Relaxed structures: Rh5Ni

A uniaxial stress strained Rh5Ni along [001]. Positive strain is tensile. The atoms and the rest of the lattice relaxed, so that the only stress is the imposed one.

Rh5Ni (P4/mmm), relaxed in AM05 (VASP):
{"group": "P4/mmm", "cell": {"a": 2.658, "c": 10.988}, "sites": [["Ni", "1d", 0.5, 0.5, 0.5], ["Rh", "1a", 0, 0, 0], ["Rh", "2g", 0, 0, 0.3433], ["Rh", "2h", 0.5, 0.5, 0.1726]]}

Rh5Ni (P4/mmm), relaxed in r2SCAN-L (VASP):
{"group": "P4/mmm", "cell": {"a": 2.7, "c": 11.124}, "sites": [["Ni", "1d", 0.5, 0.5, 0.5], ["Rh", "1a", 0, 0, 0], ["Rh", "2g", 0, 0, 0.3447], ["Rh", "2h", 0.5, 0.5, 0.1729]]}

Rh5Ni (P4/mmm), relaxed in HSE06 (our DFT code):
{"group": "P4/mmm", "cell": {"a": 2.672, "c": 10.951}, "sites": [["Ni", "1d", 0.5, 0.5, 0.5], ["Rh", "1a", 0, 0, 0], ["Rh", "2g", 0, 0, 0.3446], ["Rh", "2h", 0.5, 0.5, 0.1732]]}

Rh5Ni (P4/mmm), -2% uniaxial strain along [001], relaxed in r2SCAN (our DFT code):
{"group": "P4/mmm", "cell": {"a": 2.698, "c": 10.816}, "sites": [["Ni", "1d", 0.5, 0.5, 0.5], ["Rh", "1a", 0, 0, 0], ["Rh", "2g", 0, 0, 0.3458], ["Rh", "2h", 0.5, 0.5, 0.1734]]}

Rh5Ni (P4/mmm), -2% uniaxial strain along [001], relaxed in PBEsol (our DFT code):
{"group": "P4/mmm", "cell": {"a": 2.682, "c": 10.79}, "sites": [["Ni", "1d", 0.5, 0.5, 0.5], ["Rh", "1a", 0, 0, 0], ["Rh", "2g", 0, 0, 0.3448], ["Rh", "2h", 0.5, 0.5, 0.1731]]}

Rh5Ni (P4/mmm), -2% uniaxial strain along [001], relaxed in AM05 (VASP):
{"group": "P4/mmm", "cell": {"a": 2.676, "c": 10.767}, "sites": [["Ni", "1d", 0.5, 0.5, 0.5], ["Rh", "1a", 0, 0, 0], ["Rh", "2g", 0, 0, 0.3446], ["Rh", "2h", 0.5, 0.5, 0.1731]]}

Rh5Ni (P4/mmm), -2% uniaxial strain along [001], relaxed in r2SCAN-L (VASP):
{"group": "P4/mmm", "cell": {"a": 2.718, "c": 10.902}, "sites": [["Ni", "1d", 0.5, 0.5, 0.5], ["Rh", "1a", 0, 0, 0], ["Rh", "2g", 0, 0, 0.3458], ["Rh", "2h", 0.5, 0.5, 0.1734]]}

Rh5Ni (P4/mmm), -2% uniaxial strain along [001], relaxed in HSE06 (our DFT code):
{"group": "P4/mmm", "cell": {"a": 2.69, "c": 10.733}, "sites": [["Ni", "1d", 0.5, 0.5, 0.5], ["Rh", "1a", 0, 0, 0], ["Rh", "2g", 0, 0, 0.3456], ["Rh", "2h", 0.5, 0.5, 0.1736]]}

Rh5Ni (P4/mmm), -1% uniaxial strain along [001], relaxed in r2SCAN (our DFT code):
{"group": "P4/mmm", "cell": {"a": 2.688, "c": 10.927}, "sites": [["Ni", "1d", 0.5, 0.5, 0.5], ["Rh", "1a", 0, 0, 0], ["Rh", "2g", 0, 0, 0.3453], ["Rh", "2h", 0.5, 0.5, 0.1732]]}

Rh5Ni (P4/mmm), -1% uniaxial strain along [001], relaxed in PBEsol (our DFT code):
{"group": "P4/mmm", "cell": {"a": 2.672, "c": 10.9}, "sites": [["Ni", "1d", 0.5, 0.5, 0.5], ["Rh", "1a", 0, 0, 0], ["Rh", "2g", 0, 0, 0.3442], ["Rh", "2h", 0.5, 0.5, 0.1728]]}

Rh5Ni (P4/mmm), -1% uniaxial strain along [001], relaxed in AM05 (VASP):
{"group": "P4/mmm", "cell": {"a": 2.667, "c": 10.877}, "sites": [["Ni", "1d", 0.5, 0.5, 0.5], ["Rh", "1a", 0, 0, 0], ["Rh", "2g", 0, 0, 0.344], ["Rh", "2h", 0.5, 0.5, 0.1728]]}

Rh5Ni (P4/mmm), -1% uniaxial strain along [001], relaxed in r2SCAN-L (VASP):
{"group": "P4/mmm", "cell": {"a": 2.708, "c": 11.013}, "sites": [["Ni", "1d", 0.5, 0.5, 0.5], ["Rh", "1a", 0, 0, 0], ["Rh", "2g", 0, 0, 0.3452], ["Rh", "2h", 0.5, 0.5, 0.1732]]}

Rh5Ni (P4/mmm), -1% uniaxial strain along [001], relaxed in HSE06 (our DFT code):
{"group": "P4/mmm", "cell": {"a": 2.68, "c": 10.842}, "sites": [["Ni", "1d", 0.5, 0.5, 0.5], ["Rh", "1a", 0, 0, 0], ["Rh", "2g", 0, 0, 0.3451], ["Rh", "2h", 0.5, 0.5, 0.1734]]}

Rh5Ni (P4/mmm), +1% uniaxial strain along [001], relaxed in r2SCAN (our DFT code):
{"group": "P4/mmm", "cell": {"a": 2.67, "c": 11.148}, "sites": [["Ni", "1d", 0.5, 0.5, 0.5], ["Rh", "1a", 0, 0, 0], ["Rh", "2g", 0, 0, 0.3442], ["Rh", "2h", 0.5, 0.5, 0.1727]]}

Rh5Ni (P4/mmm), +1% uniaxial strain along [001], relaxed in PBEsol (our DFT code):
{"group": "P4/mmm", "cell": {"a": 2.655, "c": 11.12}, "sites": [["Ni", "1d", 0.5, 0.5, 0.5], ["Rh", "1a", 0, 0, 0], ["Rh", "2g", 0, 0, 0.343], ["Rh", "2h", 0.5, 0.5, 0.1723]]}

Rh5Ni (P4/mmm), +1% uniaxial strain along [001], relaxed in AM05 (VASP):
{"group": "P4/mmm", "cell": {"a": 2.649, "c": 11.097}, "sites": [["Ni", "1d", 0.5, 0.5, 0.5], ["Rh", "1a", 0, 0, 0], ["Rh", "2g", 0, 0, 0.3428], ["Rh", "2h", 0.5, 0.5, 0.1723]]}

Rh5Ni (P4/mmm), +1% uniaxial strain along [001], relaxed in r2SCAN-L (VASP):
{"group": "P4/mmm", "cell": {"a": 2.691, "c": 11.236}, "sites": [["Ni", "1d", 0.5, 0.5, 0.5], ["Rh", "1a", 0, 0, 0], ["Rh", "2g", 0, 0, 0.3442], ["Rh", "2h", 0.5, 0.5, 0.1727]]}

Rh5Ni (P4/mmm), +1% uniaxial strain along [001], relaxed in HSE06 (our DFT code):
{"group": "P4/mmm", "cell": {"a": 2.663, "c": 11.061}, "sites": [["Ni", "1d", 0.5, 0.5, 0.5], ["Rh", "1a", 0, 0, 0], ["Rh", "2g", 0, 0, 0.3441], ["Rh", "2h", 0.5, 0.5, 0.173]]}

Rh5Ni (P4/mmm), +2% uniaxial strain along [001], relaxed in r2SCAN (our DFT code):
{"group": "P4/mmm", "cell": {"a": 2.662, "c": 11.258}, "sites": [["Ni", "1d", 0.5, 0.5, 0.5], ["Rh", "1a", 0, 0, 0], ["Rh", "2g", 0, 0, 0.3437], ["Rh", "2h", 0.5, 0.5, 0.1725]]}

Rh5Ni (P4/mmm), +2% uniaxial strain along [001], relaxed in PBEsol (our DFT code):
{"group": "P4/mmm", "cell": {"a": 2.647, "c": 11.23}, "sites": [["Ni", "1d", 0.5, 0.5, 0.5], ["Rh", "1a", 0, 0, 0], ["Rh", "2g", 0, 0, 0.3425], ["Rh", "2h", 0.5, 0.5, 0.1721]]}

Rh5Ni (P4/mmm), +2% uniaxial strain along [001], relaxed in AM05 (VASP):
{"group": "P4/mmm", "cell": {"a": 2.641, "c": 11.207}, "sites": [["Ni", "1d", 0.5, 0.5, 0.5], ["Rh", "1a", 0, 0, 0], ["Rh", "2g", 0, 0, 0.3422], ["Rh", "2h", 0.5, 0.5, 0.172]]}

Rh5Ni (P4/mmm), +2% uniaxial strain along [001], relaxed in r2SCAN-L (VASP):
{"group": "P4/mmm", "cell": {"a": 2.683, "c": 11.347}, "sites": [["Ni", "1d", 0.5, 0.5, 0.5], ["Rh", "1a", 0, 0, 0], ["Rh", "2g", 0, 0, 0.3436], ["Rh", "2h", 0.5, 0.5, 0.1724]]}

Rh5Ni (P4/mmm), +2% uniaxial strain along [001], relaxed in HSE06 (our DFT code):
{"group": "P4/mmm", "cell": {"a": 2.655, "c": 11.171}, "sites": [["Ni", "1d", 0.5, 0.5, 0.5], ["Rh", "1a", 0, 0, 0], ["Rh", "2g", 0, 0, 0.3435], ["Rh", "2h", 0.5, 0.5, 0.1728]]}

Rh5Ni (P4/mmm), +2% uniaxial strain along [001], other dimensions held, relaxed in r2SCAN (our DFT code):
{"group": "P4/mmm", "cell": {"a": 2.679, "c": 11.258}, "sites": [["Ni", "1d", 0.5, 0.5, 0.5], ["Rh", "1a", 0, 0, 0], ["Rh", "2g", 0, 0, 0.3437], ["Rh", "2h", 0.5, 0.5, 0.1725]]}

Rh5Ni (P4/mmm), +2% uniaxial strain along [001], other dimensions held, relaxed in PBEsol (our DFT code):
{"group": "P4/mmm", "cell": {"a": 2.663, "c": 11.23}, "sites": [["Ni", "1d", 0.5, 0.5, 0.5], ["Rh", "1a", 0, 0, 0], ["Rh", "2g", 0, 0, 0.3424], ["Rh", "2h", 0.5, 0.5, 0.1721]]}

Rh5Ni (P4/mmm), +2% uniaxial strain along [001], other dimensions held, relaxed in AM05 (VASP):
{"group": "P4/mmm", "cell": {"a": 2.658, "c": 11.207}, "sites": [["Ni", "1d", 0.5, 0.5, 0.5], ["Rh", "1a", 0, 0, 0], ["Rh", "2g", 0, 0, 0.3422], ["Rh", "2h", 0.5, 0.5, 0.1721]]}

Rh5Ni (P4/mmm), +2% uniaxial strain along [001], other dimensions held, relaxed in r2SCAN-L (VASP):
{"group": "P4/mmm", "cell": {"a": 2.7, "c": 11.347}, "sites": [["Ni", "1d", 0.5, 0.5, 0.5], ["Rh", "1a", 0, 0, 0], ["Rh", "2g", 0, 0, 0.3436], ["Rh", "2h", 0.5, 0.5, 0.1724]]}

Rh5Ni (P4/mmm), +2% uniaxial strain along [001], other dimensions held, relaxed in HSE06 (our DFT code):
{"group": "P4/mmm", "cell": {"a": 2.672, "c": 11.171}, "sites": [["Ni", "1d", 0.5, 0.5, 0.5], ["Rh", "1a", 0, 0, 0], ["Rh", "2g", 0, 0, 0.3435], ["Rh", "2h", 0.5, 0.5, 0.1728]]}
